Relaxed structures: Li4HF3

Shear strain was applied to Li4HF3 between [110] and [001]. The strain is the decrease of the right angle between them, in hundredths of a radian. Only the atoms relaxed in the strained cells.

Li4HF3 (Pm-3m), relaxed in TM (VASP):
{"group": "Pm-3m", "cell": {"a": 3.976}, "sites": [["F", "3d", 0, 0, 0.5], ["H", "1b", 0.5, 0.5, 0.5], ["Li", "1a", 0, 0, 0], ["Li", "3c", 0, 0.5, 0.5]]}

Li4HF3 (Pm-3m), relaxed in r2SCAN+D4 (our DFT code):
{"group": "Pm-3m", "cell": {"a": 3.988}, "sites": [["F", "3d", 0, 0, 0.5], ["H", "1b", 0.5, 0.5, 0.5], ["Li", "1a", 0, 0, 0], ["Li", "3c", 0, 0.5, 0.5]]}

Li4HF3 (Pm-3m), relaxed in LDA (SIESTA):
{"group": "Pm-3m", "cell": {"a": 3.94}, "sites": [["F", "3d", 0, 0, 0.5], ["H", "1b", 0.5, 0.5, 0.5], ["Li", "1a", 0, 0, 0], ["Li", "3c", 0, 0.5, 0.5]]}

Li4HF3 (Pm-3m), +0.75% shear strain between [110] and [001], relaxed in r2SCAN (our DFT code):
{"group": "C2/m", "cell": {"a": 5.654, "b": 5.654, "c": 3.998, "beta": 90.43}, "sites": [["F", "2c", 0, 0, 0.5], ["F", "4e", 0.25, 0.25, 0], ["H", "2d", 0, 0.5, 0.5], ["Li", "2a", 0, 0, 0], ["Li", "2b", 0, 0.5, 0], ["Li", "4f", 0.25, 0.25, 0.5]]}

Li4HF3 (Pm-3m), +0.75% shear strain between [110] and [001], relaxed in PBEsol (our DFT code):
{"group": "C2/m", "cell": {"a": 5.67, "b": 5.67, "c": 4.01, "beta": 90.43}, "sites": [["F", "2c", 0, 0, 0.5], ["F", "4e", 0.25, 0.25, 0], ["H", "2d", 0, 0.5, 0.5], ["Li", "2a", 0, 0, 0], ["Li", "2b", 0, 0.5, 0], ["Li", "4f", 0.25, 0.25, 0.5]]}

Li4HF3 (Pm-3m), +0.75% shear strain between [110] and [001], relaxed in TM (VASP):
{"group": "C2/m", "cell": {"a": 5.623, "b": 5.623, "c": 3.976, "beta": 90.43}, "sites": [["F", "2c", 0, 0, 0.5], ["F", "4e", 0.25, 0.25, 0], ["H", "2d", 0, 0.5, 0.5], ["Li", "2a", 0, 0, 0], ["Li", "2b", 0, 0.5, 0], ["Li", "4f", 0.25, 0.25, 0.5]]}

Li4HF3 (Pm-3m), +0.75% shear strain between [110] and [001], relaxed in r2SCAN+D4 (our DFT code):
{"group": "C2/m", "cell": {"a": 5.64, "b": 5.64, "c": 3.988, "beta": 90.43}, "sites": [["F", "2c", 0, 0, 0.5], ["F", "4e", 0.25, 0.25, 0], ["H", "2d", 0, 0.5, 0.5], ["Li", "2a", 0, 0, 0], ["Li", "2b", 0, 0.5, 0], ["Li", "4f", 0.25, 0.25, 0.5]]}

Li4HF3 (Pm-3m), +0.75% shear strain between [110] and [001], relaxed in HSE06 (our DFT code):
{"group": "C2/m", "cell": {"a": 5.674, "b": 5.674, "c": 4.012, "beta": 90.43}, "sites": [["F", "2c", 0, 0, 0.5], ["F", "4e", 0.25, 0.25, 0], ["H", "2d", 0, 0.5, 0.5], ["Li", "2a", 0, 0, 0], ["Li", "2b", 0, 0.5, 0], ["Li", "4f", 0.25, 0.25, 0.5]]}

Li4HF3 (Pm-3m), +0.75% shear strain between [110] and [001], relaxed in LDA (SIESTA):
{"group": "C2/m", "cell": {"a": 5.572, "b": 5.572, "c": 3.94, "beta": 90.43}, "sites": [["F", "2c", 0, 0, 0.5], ["F", "4e", 0.25, 0.25, 0], ["H", "2d", 0, 0.5, 0.5], ["Li", "2a", 0, 0, 0], ["Li", "2b", 0, 0.5, 0], ["Li", "4f", 0.25, 0.25, 0.5]]}

Li4HF3 (Pm-3m), +1.5% shear strain between [110] and [001], relaxed in r2SCAN (our DFT code):
{"group": "C2/m", "cell": {"a": 5.654, "b": 5.654, "c": 3.998, "beta": 90.86}, "sites": [["F", "2c", 0, 0, 0.5], ["F", "4e", 0.25, 0.25, 0], ["H", "2d", 0, 0.5, 0.5], ["Li", "2a", 0, 0, 0], ["Li", "2b", 0, 0.5, 0], ["Li", "4f", 0.25, 0.25, 0.5]]}

Li4HF3 (Pm-3m), +1.5% shear strain between [110] and [001], relaxed in PBEsol (our DFT code):
{"group": "C2/m", "cell": {"a": 5.67, "b": 5.67, "c": 4.01, "beta": 90.86}, "sites": [["F", "2c", 0, 0, 0.5], ["F", "4e", 0.25, 0.25, 0], ["H", "2d", 0, 0.5, 0.5], ["Li", "2a", 0, 0, 0], ["Li", "2b", 0, 0.5, 0], ["Li", "4f", 0.25, 0.25, 0.5]]}

Li4HF3 (Pm-3m), +1.5% shear strain between [110] and [001], relaxed in TM (VASP):
{"group": "C2/m", "cell": {"a": 5.623, "b": 5.623, "c": 3.976, "beta": 90.86}, "sites": [["F", "2c", 0, 0, 0.5], ["F", "4e", 0.25, 0.25, 0], ["H", "2d", 0, 0.5, 0.5], ["Li", "2a", 0, 0, 0], ["Li", "2b", 0, 0.5, 0], ["Li", "4f", 0.25, 0.25, 0.5]]}

Li4HF3 (Pm-3m), +1.5% shear strain between [110] and [001], relaxed in r2SCAN+D4 (our DFT code):
{"group": "C2/m", "cell": {"a": 5.64, "b": 5.64, "c": 3.988, "beta": 90.86}, "sites": [["F", "2c", 0, 0, 0.5], ["F", "4e", 0.25, 0.25, 0], ["H", "2d", 0, 0.5, 0.5], ["Li", "2a", 0, 0, 0], ["Li", "2b", 0, 0.5, 0], ["Li", "4f", 0.25, 0.25, 0.5]]}

Li4HF3 (Pm-3m), +1.5% shear strain between [110] and [001], relaxed in HSE06 (our DFT code):
{"group": "C2/m", "cell": {"a": 5.675, "b": 5.674, "c": 4.013, "beta": 90.86}, "sites": [["F", "2c", 0, 0, 0.5], ["F", "4e", 0.25, 0.25, 0], ["H", "2d", 0, 0.5, 0.5], ["Li", "2a", 0, 0, 0], ["Li", "2b", 0, 0.5, 0], ["Li", "4f", 0.25, 0.25, 0.5]]}

Li4HF3 (Pm-3m), +1.5% shear strain between [110] and [001], relaxed in LDA (SIESTA):
{"group": "C2/m", "cell": {"a": 5.572, "b": 5.572, "c": 3.94, "beta": 90.86}, "sites": [["F", "2c", 0, 0, 0.5], ["F", "4e", 0.25, 0.25, 0], ["H", "2d", 0, 0.5, 0.5], ["Li", "2a", 0, 0, 0], ["Li", "2b", 0, 0.5, 0], ["Li", "4f", 0.25, 0.25, 0.5]]}

Li4HF3 (Pm-3m), +2.25% shear strain between [110] and [001], relaxed in r2SCAN (our DFT code):
{"group": "C2/m", "cell": {"a": 5.655, "b": 5.654, "c": 3.998, "beta": 91.29}, "sites": [["F", "2c", 0, 0, 0.5], ["F", "4e", 0.25, 0.25, 0], ["H", "2d", 0, 0.5, 0.5], ["Li", "2a", 0, 0, 0], ["Li", "2b", 0, 0.5, 0], ["Li", "4f", 0.25, 0.25, 0.5]]}

Li4HF3 (Pm-3m), +2.25% shear strain between [110] and [001], relaxed in PBEsol (our DFT code):
{"group": "C2/m", "cell": {"a": 5.671, "b": 5.67, "c": 4.01, "beta": 91.29}, "sites": [["F", "2c", 0, 0, 0.5], ["F", "4e", 0.25, 0.25, 0], ["H", "2d", 0, 0.5, 0.5], ["Li", "2a", 0, 0, 0], ["Li", "2b", 0, 0.5, 0], ["Li", "4f", 0.25, 0.25, 0.5]]}

Li4HF3 (Pm-3m), +2.25% shear strain between [110] and [001], relaxed in r2SCAN+D4 (our DFT code):
{"group": "C2/m", "cell": {"a": 5.64, "b": 5.64, "c": 3.988, "beta": 91.29}, "sites": [["F", "2c", 0, 0, 0.5], ["F", "4e", 0.25, 0.25, 0], ["H", "2d", 0, 0.5, 0.5], ["Li", "2a", 0, 0, 0], ["Li", "2b", 0, 0.5, 0], ["Li", "4f", 0.25, 0.25, 0.5]]}

Li4HF3 (Pm-3m), +2.25% shear strain between [110] and [001], relaxed in HSE06 (our DFT code):
{"group": "C2/m", "cell": {"a": 5.675, "b": 5.674, "c": 4.013, "beta": 91.29}, "sites": [["F", "2c", 0, 0, 0.5], ["F", "4e", 0.25, 0.25, 0], ["H", "2d", 0, 0.5, 0.5], ["Li", "2a", 0, 0, 0], ["Li", "2b", 0, 0.5, 0], ["Li", "4f", 0.25, 0.25, 0.5]]}

Li4HF3 (Pm-3m), +2.25% shear strain between [110] and [001], relaxed in LDA (SIESTA):
{"group": "C2/m", "cell": {"a": 5.572, "b": 5.572, "c": 3.94, "beta": 91.29}, "sites": [["F", "2c", 0, 0, 0.5], ["F", "4e", 0.25, 0.25, 0], ["H", "2d", 0, 0.5, 0.5], ["Li", "2a", 0, 0, 0], ["Li", "2b", 0, 0.5, 0], ["Li", "4f", 0.25, 0.25, 0.5]]}
